Relaxed structures: TiNb4C2N3

Hydrostatic pressure was applied to TiNb4C2N3. The atoms and the lattice relaxed at each pressure.

TiNb4C2N3 (R-3m), at 2.5 GPa, relaxed in PBE (VASP):
{"group": "R-3m", "cell": {"a": 3.11, "c": 38.28}, "sites": [["C", "6c", 0, 0, 0.1992], ["N", "3a", 0, 0, 0], ["N", "6c", 0, 0, 0.3999], ["Nb", "6c", 0, 0, 0.1015], ["Nb", "6c", 0, 0, 0.2999], ["Ti", "3b", 0, 0, 0.5]]}

TiNb4C2N3 (R-3m), at 5 GPa, relaxed in PBE (VASP):
{"group": "R-3m", "cell": {"a": 3.101, "c": 38.178}, "sites": [["C", "6c", 0, 0, 0.1992], ["N", "3a", 0, 0, 0], ["N", "6c", 0, 0, 0.3999], ["Nb", "6c", 0, 0, 0.1015], ["Nb", "6c", 0, 0, 0.2999], ["Ti", "3b", 0, 0, 0.5]]}

TiNb4C2N3 (R-3m), at 7.5 GPa, relaxed in PBE (VASP):
{"group": "R-3m", "cell": {"a": 3.093, "c": 38.08}, "sites": [["C", "6c", 0, 0, 0.1991], ["N", "3a", 0, 0, 0], ["N", "6c", 0, 0, 0.4], ["Nb", "6c", 0, 0, 0.1015], ["Nb", "6c", 0, 0, 0.2999], ["Ti", "3b", 0, 0, 0.5]]}
